Relaxed structures: AgAlSe2

In AgAlSe2, one Al atom in 8 was replaced by Ga, Ge or Sn. All runs used one cell of 32 atoms, in which the atoms and the lattice relaxed.

AgAlSe2 (P-4m2), relaxed in vdW-DF3-opt1 (Quantum ESPRESSO):
{"group": "P-4m2", "cell": {"a": 3.944, "c": 6.201}, "sites": [["Ag", "1a", 0, 0, 0], ["Al", "1c", 0.5, 0.5, 0.5], ["Se", "2g", 0, 0.5, 0.2747]]}

Ga substituting for Al in AgAlSe2 (P-4m2), 1 in 8, relaxed in r2SCAN (our DFT code):
{"group": "I-42m", "cell": {"a": 11.148, "c": 12.681}, "sites": [["Ag", "16j", 0.0001, 0.2505, 0.2496], ["Al", "2a", 0, 0, 0], ["Al", "4c", 0, 0.5, 0], ["Al", "8i", 0.2499, 0.2499, 0.9998], ["Ga", "2b", 0, 0, 0.5], ["Se", "8i", 0.1249, 0.1249, 0.8899], ["Se", "8i", 0.1259, 0.1259, 0.3885], ["Se", "16j", 0.1249, 0.3748, 0.6099]]}

Ga substituting for Al in AgAlSe2 (P-4m2), 1 in 8, relaxed in PBEsol (our DFT code):
{"group": "I-42m", "cell": {"a": 11.166, "c": 12.366}, "sites": [["Ag", "16j", 0.0005, 0.2505, 0.2494], ["Al", "2a", 0, 0, 0], ["Al", "4c", 0, 0.5, 0], ["Al", "8i", 0.25, 0.25, 0.9998], ["Ga", "2b", 0, 0, 0.5], ["Se", "8i", 0.125, 0.125, 0.8868], ["Se", "8i", 0.1257, 0.1257, 0.3854], ["Se", "16j", 0.1247, 0.3746, 0.613]]}

Ga substituting for Al in AgAlSe2 (P-4m2), 1 in 8, relaxed in HSE06 (our DFT code):
{"group": "I-42m", "cell": {"a": 11.174, "c": 12.712}, "sites": [["Ag", "16j", 0, 0.2506, 0.2496], ["Al", "2a", 0, 0, 0], ["Al", "4c", 0, 0.5, 0], ["Al", "8i", 0.2498, 0.2498, 0.9999], ["Ga", "2b", 0, 0, 0.5], ["Se", "8i", 0.1249, 0.1249, 0.8904], ["Se", "8i", 0.126, 0.126, 0.3891], ["Se", "16j", 0.1249, 0.3748, 0.6094]]}

Ge substituting for Al in AgAlSe2 (P-4m2), 1 in 8, relaxed in r2SCAN (our DFT code):
{"group": "I-42m", "cell": {"a": 11.222, "c": 12.648}, "sites": [["Ag", "16j", 0, 0.2542, 0.7516], ["Al", "2a", 0, 0, 0], ["Al", "4c", 0, 0.5, 0], ["Al", "8i", 0.2474, 0.2474, 0.9977], ["Ge", "2b", 0, 0, 0.5], ["Se", "8i", 0.1232, 0.1232, 0.8883], ["Se", "8i", 0.1316, 0.1316, 0.3829], ["Se", "16j", 0.1248, 0.3739, 0.6084]]}

Ge substituting for Al in AgAlSe2 (P-4m2), 1 in 8, relaxed in PBEsol (our DFT code):
{"group": "I-42m", "cell": {"a": 11.244, "c": 12.316}, "sites": [["Ag", "16j", 0.0003, 0.2533, 0.2485], ["Al", "2a", 0, 0, 0], ["Al", "4c", 0, 0.5, 0], ["Al", "8i", 0.2474, 0.2474, 0.998], ["Ge", "2b", 0, 0, 0.5], ["Se", "8i", 0.1233, 0.1233, 0.8851], ["Se", "8i", 0.1312, 0.1312, 0.3806], ["Se", "16j", 0.1246, 0.3739, 0.6117]]}

Ge substituting for Al in AgAlSe2 (P-4m2), 1 in 8, relaxed in vdW-DF3-opt1 (Quantum ESPRESSO):
{"group": "I-42m", "cell": {"a": 11.233, "c": 12.368}, "sites": [["Ag", "16j", 0.0002, 0.2534, 0.2485], ["Al", "2a", 0, 0, 0], ["Al", "4c", 0, 0.5, 0], ["Al", "8i", 0.2477, 0.2477, 0.9979], ["Ge", "2b", 0, 0, 0.5], ["Se", "8i", 0.1234, 0.1234, 0.8858], ["Se", "8i", 0.1309, 0.1309, 0.3809], ["Se", "16j", 0.1246, 0.3739, 0.6111]]}

Ge substituting for Al in AgAlSe2 (P-4m2), 1 in 8, relaxed in HSE06 (our DFT code):
{"group": "I-42m", "cell": {"a": 11.25, "c": 12.678}, "sites": [["Ag", "16j", 0, 0.2534, 0.7514], ["Al", "2a", 0, 0, 0], ["Al", "4c", 0, 0.5, 0], ["Al", "8i", 0.2472, 0.2472, 0.9983], ["Ge", "2b", 0, 0, 0.5], ["Se", "8i", 0.1233, 0.1233, 0.889], ["Se", "8i", 0.1313, 0.1313, 0.3848], ["Se", "16j", 0.1248, 0.3742, 0.6082]]}

Sn substituting for Al in AgAlSe2 (P-4m2), 1 in 8, spin-polarized, relaxed in r2SCAN (our DFT code):
{"group": "I-42m", "cell": {"a": 11.303, "c": 12.629}, "sites": [["Ag", "16j", 0.0028, 0.2584, 0.7523], ["Al", "2a", 0, 0, 0], ["Al", "4c", 0, 0.5, 0], ["Al", "8i", 0.2444, 0.2444, 0.9959], ["Se", "8i", 0.1212, 0.1212, 0.887], ["Se", "8i", 0.1397, 0.1397, 0.3759], ["Se", "16j", 0.1255, 0.374, 0.6067], ["Sn", "2b", 0, 0, 0.5]]}

Sn substituting for Al in AgAlSe2 (P-4m2), 1 in 8, spin-polarized, relaxed in PBEsol (our DFT code):
{"group": "I-42m", "cell": {"a": 11.326, "c": 12.294}, "sites": [["Ag", "16j", 0.002, 0.2567, 0.7521], ["Al", "2a", 0, 0, 0], ["Al", "4c", 0, 0.5, 0], ["Al", "8i", 0.2444, 0.2444, 0.9966], ["Se", "8i", 0.1215, 0.1215, 0.8838], ["Se", "8i", 0.1391, 0.1391, 0.3738], ["Se", "16j", 0.1252, 0.3741, 0.6103], ["Sn", "2b", 0, 0, 0.5]]}
